Computed properties of Ga4NP2Bi (Pmm2)

Ga4NP2Bi was derived from Ga4NP2Sb (Pmm2; itself made from GaP by substitution) by replacing Sb by Bi.

Method
r2SCAN: meta-GGA DFT (our DFT code), gave the structure
PBEsol: plane-wave DFT (our DFT code), relaxed for itself
PET-OMat-S: machine-learned potential, relaxed for itself
rev-vdW-DF2: plane-wave DFT (VASP), relaxed for itself

Computing times, on virtual CPUs of a shared AMD EPYC server
Method | k-points | One run
r2SCAN (our DFT code) | 10×9×3 | 96 s on 1 CPU
PBEsol (our DFT code) | 10×9×3 | 52 s on 1 CPU
rev-vdW-DF2 (VASP) | 10×9×3 | not given
r2SCAN+D3(BJ)+SOC (our DFT code) | 10×9×3 | 93 s on 2 CPUs
HSE06 (our DFT code) | 10×9×3 | 73 s on 6 CPUs
HISS+SOC (our DFT code) | 10×9×3 | 3.6 min on 16 CPUs
PET-OMat-S | n/a | under 1 s on 1 CPU
One run is the wall time to compute the 8-atom cell from scratch, at fixed geometry with those k-points, plus any analysis of its bands, orbitals and charges, which differs between methods.

The formation energy's elemental references include orthorhombic P. The density of states is a broadened average over interpolated bands, and can be 20% or more from the value at the Fermi level itself. A review of the runs doubts the highest phonon at Γ from r2SCAN (our DFT code), as the cell may not be fully relaxed.

Structure
The crystal is orthorhombic (Pmm2). Its primitive cell in POSCAR format:
Ga4NP2Bi
1.0
3.6339 0 0
0 3.912 0
0 0 11.362
N P Ga Bi
1 2 4 1
Direct
0 0.5 0.1459
0.5 0 0.3527
0 0.5 0.5976
0 0 0.0807
0.5 0.5 0.2348
0 0 0.4791
0.5 0.5 0.724
0.5 0 0.8851

Properties
Property | r2SCAN | PBEsol | PET-OMat-S | rev-vdW-DF2
Formation energy (eV/atom) | −0.132 | −0.084 | −0.088 | −0.093
Volume per atom (Å³) | 20.19 | 20.04 | 20.88 | 20.61
Bulk modulus (GPa) | n/a | 61 | 67 | n/a
Density of states at E_F (states/eV per atom) | 0.20 | 0.24 | n/a | 0.24
Highest phonon at Γ (cm⁻¹) | 434 | 421 | 408 | n/a

It has no band gap in r2SCAN. It has none in HSE06 or HISS+SOC either. MS0 in the program VASP has no result, as its relaxation didn't settle in 14 steps.

Stability
At 0 K, r2SCAN finds no imaginary vibration at the zone centre.